Relaxed structures: H4NI

In H4NI, every H atom was replaced by Li or Ag. Each began in the structure of H4NI, and the atoms and the lattice relaxed within its symmetry.

H4NI (P4/nmm), relaxed in rev-vdW-DF2 (VASP) (doubtful):
{"group": "P4/nmm", "origin": 2, "cell": {"a": 6.078, "c": 4.351}, "sites": [["H", "8i", 0.1094, 0.75, 0.1383], ["I", "2c", 0.25, 0.25, 0.5378], ["N", "2a", 0.25, 0.75, 0]]}

H4NI (P4/nmm), relaxed in optB88-vdW (Quantum ESPRESSO):
{"group": "P4/nmm", "origin": 2, "cell": {"a": 6.098, "c": 4.371}, "sites": [["H", "8i", 0.1091, 0.75, 0.1382], ["I", "2c", 0.25, 0.25, 0.5418], ["N", "2a", 0.25, 0.75, 0]]}

H4NI (P4/nmm), relaxed in r2SCAN+D3(BJ) (VASP):
{"group": "P4/nmm", "origin": 2, "cell": {"a": 6.06, "c": 4.317}, "sites": [["H", "8i", 0.1105, 0.75, 0.1379], ["I", "2c", 0.25, 0.25, 0.53], ["N", "2a", 0.25, 0.75, 0]]}

H4NI (P4/nmm), relaxed in SCAN+rVV10 (VASP):
{"group": "P4/nmm", "origin": 2, "cell": {"a": 6.048, "c": 4.299}, "sites": [["H", "8i", 0.1102, 0.75, 0.1386], ["I", "2c", 0.25, 0.25, 0.5258], ["N", "2a", 0.25, 0.75, 0]]}

H4NI (P4/nmm), relaxed in HSE06+D3(BJ) (VASP):
{"group": "P4/nmm", "origin": 2, "cell": {"a": 6.031, "c": 4.31}, "sites": [["H", "8i", 0.1102, 0.75, 0.1377], ["I", "2c", 0.25, 0.25, 0.5365], ["N", "2a", 0.25, 0.75, 0]]}

H4NI (P4/nmm), relaxed in LDA (SIESTA):
{"group": "P4/nmm", "origin": 2, "cell": {"a": 5.878, "c": 4.225}, "sites": [["H", "8i", 0.1012, 0.75, 0.1455], ["I", "2c", 0.25, 0.25, 0.5372], ["N", "2a", 0.25, 0.75, 0]]}

Li4NI (P4/nmm), unstable to distortion according to a learned potential, relaxed in optB88-vdW (Quantum ESPRESSO):
{"group": "P4/nmm", "origin": 2, "cell": {"a": 8.125, "c": 3.97}, "sites": [["I", "2c", 0.25, 0.25, 0.4641], ["Li", "8i", 0.0633, 0.75, 0.251], ["N", "2a", 0.25, 0.75, 0]]}

Li4NI (P4/nmm), unstable to distortion according to a learned potential, relaxed in r2SCAN+D3(BJ) (VASP):
{"group": "P4/nmm", "origin": 2, "cell": {"a": 7.999, "c": 3.85}, "sites": [["I", "2c", 0.25, 0.25, 0.4297], ["Li", "8i", 0.0615, 0.75, 0.2608], ["N", "2a", 0.25, 0.75, 0]]}

Li4NI (P4/nmm), unstable to distortion according to a learned potential, relaxed in HSE06+D3(BJ) (VASP):
{"group": "P4/nmm", "origin": 2, "cell": {"a": 7.767, "c": 3.65}, "sites": [["I", "2c", 0.25, 0.25, 0.364], ["Li", "8i", 0.0594, 0.75, 0.2801], ["N", "2a", 0.25, 0.75, 0]]}

Li4NI (P4/nmm), unstable to distortion according to a learned potential, relaxed in LDA (SIESTA):
{"group": "P4/nmm", "origin": 2, "cell": {"a": 7.879, "c": 3.728}, "sites": [["I", "2c", 0.25, 0.25, 0.3747], ["Li", "8i", 0.0592, 0.75, 0.2716], ["N", "2a", 0.25, 0.75, 0]]}
